Relaxed structures: BaTe

In BaTe, a fraction x of the Ba atoms was replaced by Sr. Every composition used one cell of 8 atoms with 4 of these sites, and the atoms and the lattice relaxed.

Ba3SrTe4 (Pm-3m), relaxed in PBEsol (VASP):
{"group": "Pm-3m", "cell": {"a": 6.871}, "sites": [["Ba", "3c", 0, 0.5, 0.5], ["Sr", "1a", 0, 0, 0], ["Te", "1b", 0.5, 0.5, 0.5], ["Te", "3d", 0, 0, 0.5]]}

Ba3SrTe4 (Pm-3m), relaxed in LDA (GPAW):
{"group": "Pm-3m", "cell": {"a": 6.801}, "sites": [["Ba", "3c", 0, 0.5, 0.5], ["Sr", "1a", 0, 0, 0], ["Te", "1b", 0.5, 0.5, 0.5], ["Te", "3d", 0, 0, 0.5]]}

BaSrTe2 (P4/mmm), relaxed in PBEsol (VASP):
{"group": "P4/mmm", "cell": {"a": 4.804, "c": 6.794}, "sites": [["Ba", "1d", 0.5, 0.5, 0.5], ["Sr", "1a", 0, 0, 0], ["Te", "1b", 0, 0, 0.5], ["Te", "1c", 0.5, 0.5, 0]]}

BaSr3Te4 (Pm-3m), relaxed in PBEsol (VASP):
{"group": "Pm-3m", "cell": {"a": 6.709}, "sites": [["Ba", "1b", 0.5, 0.5, 0.5], ["Sr", "3d", 0, 0, 0.5], ["Te", "1a", 0, 0, 0], ["Te", "3c", 0, 0.5, 0.5]]}

BaSr3Te4 (Pm-3m), relaxed in LDA (GPAW):
{"group": "Pm-3m", "cell": {"a": 6.627}, "sites": [["Ba", "1b", 0.5, 0.5, 0.5], ["Sr", "3d", 0, 0, 0.5], ["Te", "1a", 0, 0, 0], ["Te", "3c", 0, 0.5, 0.5]]}
